Relaxed structures: In2GaSb3

In In2GaSb3, every Ga atom was replaced by Al or Au. Each began in the structure of In2GaSb3, and the atoms and the lattice relaxed within its symmetry.

In2GaSb3 (P-3m1), unstable to distortion according to a learned potential, relaxed in r2SCAN (our DFT code):
{"group": "P-3m1", "cell": {"a": 4.218, "c": 10.379}, "sites": [["Ga", "1a", 0, 0, 0], ["In", "2d", "1/3", "2/3", 0.3278], ["Sb", "1b", 0, 0, 0.5], ["Sb", "2d", "1/3", "2/3", 0.8498]]}

In2GaSb3 (P-3m1), unstable to distortion according to a learned potential, relaxed in PBE (our DFT code):
{"group": "P-3m1", "cell": {"a": 4.217, "c": 10.695}, "sites": [["Ga", "1a", 0, 0, 0], ["In", "2d", "1/3", "2/3", 0.3273], ["Sb", "1b", 0, 0, 0.5], ["Sb", "2d", "1/3", "2/3", 0.8512]]}

In2AlSb3 (P-3m1), unstable to distortion according to a learned potential, relaxed in r2SCAN (our DFT code):
{"group": "P-3m1", "cell": {"a": 4.24, "c": 10.265}, "sites": [["Al", "1a", 0, 0, 0], ["In", "2d", "1/3", "2/3", 0.3282], ["Sb", "1b", 0, 0, 0.5], ["Sb", "2d", "1/3", "2/3", 0.8535]]}

In2AlSb3 (P-3m1), unstable to distortion according to a learned potential, relaxed in PBE (our DFT code):
{"group": "P-3m1", "cell": {"a": 4.266, "c": 10.408}, "sites": [["Al", "1a", 0, 0, 0], ["In", "2d", "1/3", "2/3", 0.3273], ["Sb", "1b", 0, 0, 0.5], ["Sb", "2d", "1/3", "2/3", 0.8563]]}

In2AuSb3 (P-3m1), relaxed in r2SCAN (our DFT code):
{"group": "P-3m1", "cell": {"a": 4.255, "c": 10.198}, "sites": [["Au", "1a", 0, 0, 0], ["In", "2d", "1/3", "2/3", 0.3324], ["Sb", "1b", 0, 0, 0.5], ["Sb", "2d", "1/3", "2/3", 0.8643]]}

In2AuSb3 (P-3m1), relaxed in PBE (our DFT code):
{"group": "P-3m1", "cell": {"a": 4.303, "c": 10.314}, "sites": [["Au", "1a", 0, 0, 0], ["In", "2d", "1/3", "2/3", 0.3325], ["Sb", "1b", 0, 0, 0.5], ["Sb", "2d", "1/3", "2/3", 0.8676]]}

In2AuSb3 (P-3m1), held on the lattice of In2GaSb3, relaxed in r2SCAN (our DFT code) (doubtful):
{"group": "P-3m1", "cell": {"a": 4.221, "c": 10.36}, "sites": [["Au", "1a", 0, 0, 0], ["In", "2d", "1/3", "2/3", 0.3321], ["Sb", "1b", 0, 0, 0.5], ["Sb", "2d", "1/3", "2/3", 0.8635]]}

In2AuSb3 (P-3m1), held on the lattice of In2GaSb3, relaxed in PBEsol (VASP):
{"group": "P-3m1", "cell": {"a": 4.156, "c": 10.44}, "sites": [["Au", "1a", 0, 0, 0], ["In", "2d", "1/3", "2/3", 0.3296], ["Sb", "1b", 0, 0, 0.5], ["Sb", "2d", "1/3", "2/3", 0.8638]]}

In2AuSb3 (P-3m1), held on the lattice of In2GaSb3, relaxed in PBE (our DFT code):
{"group": "P-3m1", "cell": {"a": 4.218, "c": 10.691}, "sites": [["Au", "1a", 0, 0, 0], ["In", "2d", "1/3", "2/3", 0.3311], ["Sb", "1b", 0, 0, 0.5], ["Sb", "2d", "1/3", "2/3", 0.8658]]}
